Tetragonal Mn2AlInN from first principles

This crystal was modelled from Mn2FeInN (P4/mmm) by replacing Fe by Al.

How was it computed?
PBEsol: plane-wave DFT (VASP), gave the structure
HSE06: hybrid DFT (VASP), at the PBEsol geometry
SevenNet-l3i5: machine-learned potential, relaxed for itself

Computing times, on virtual CPUs of a shared Intel Xeon server
Method | k-points | One run
PBEsol (VASP) | 10×10×10 | not given
SCAN (VASP) | 10×10×10 | not given
HSE06 (VASP) | 8×8×8 | not given
RPA@PBEsol (VASP) | n/a | not given
SevenNet-l3i5 | n/a | under 1 s on 1 CPU
PBEsol+DMFT (w2dynamics) | 16×14×14 | 7.7 min on 8 CPUs
One run is the wall time to compute the 5-atom cell from scratch, at fixed geometry with those k-points, plus any analysis of its bands, orbitals and charges, which differs between methods. HSE06 (VASP) takes its exact exchange from every second k-point along each axis. The RPA's time for a cell covers about twenty starts of its program, on the primitive cell and several k-meshes, which count as one run. DMFT's k-points and times are for primitive cells, which can have fewer atoms, and one run covers its bands and all the iterations of its loop.

The formation energy's elemental references include antiferromagnetic fcc Mn. The anisotropy is the energy with the spins across an axis, as a mean over such directions, less that with them along it. Here that axis is the crystal's main axis of symmetry. It is the spin-orbit part alone, with no dipolar or shape energy, for a perfectly ordered crystal at 0 K, from the magnetic force theorem on a finer k-mesh than the one listed (in the first method, 16×16×17). In tests on 17 metals, PBEsol gave the measured sign for 16, but came within a factor of two for only 10. HSE06 tends to make a metal's bands too wide and its moments too large, so a GGA is often nearer to measurement. Bulk Mn2AlInN was computed with parallel spins. At its relaxed geometry under PBEsol, the lower of two antiparallel starts ends about 25 meV per magnetic atom higher, and no other order was tried.

Where are the atoms?
The crystal is tetragonal, P4/mmm (No. 123), with a = 4.060 Å, c = 3.856 Å. Its sites are N 1b (0, 0, 1/2); Mn 2e (0, 1/2, 1/2); Al 1a (0, 0, 0); In 1c (1/2, 1/2, 0).

What does the calculation predict?
Property | PBEsol | HSE06 | SevenNet-l3i5
Formation energy (eV/atom) | −0.104 | n/a | −0.167
Spin moment per atom (μB) | 1.06 | 1.49 | n/a
Volume per atom (Å³) | 12.71 | n/a | 12.43
Magnetocrystalline anisotropy (positive for an easy axis), in meV/atom | 0.246 | n/a | n/a

It has no band gap in PBEsol, and the states at the Fermi level are mainly Mn d. It has none in HSE06 either. Dynamical mean-field theory (PBEsol+DMFT in w2dynamics; U = 6.8 eV and J = 0.76 eV on Mn d; a static U of 6 eV on N p) describes the paramagnet at 600 K. Such results depend on U and J, and some true Mott insulators stay metals. The paramagnet is a bad metal, in which d electrons of Mn scatter too strongly to form quasiparticles, so it has no mass enhancement. It has unscreened d moments of up to 2.7 μB.

What is known of its stability?
At 0 K, SevenNet-l3i5 finds it unstable, with imaginary vibration in a supercell of 40 atoms (down to 87i cm⁻¹). The RPA's numerical error is about 5 meV per atom in a crystal with a clear gap and 15 in one without (40 in a magnetic metal), or at times three times that, so it doesn't resolve smaller differences. Its formation energies count from magnetic elements whose own energies can be 0.1 to 0.2 eV per atom off. In RPA@PBEsol (VASP), at the PBEsol geometry and so with some strain energy, this crystal's formation energy from the elements is −0.073 eV/atom.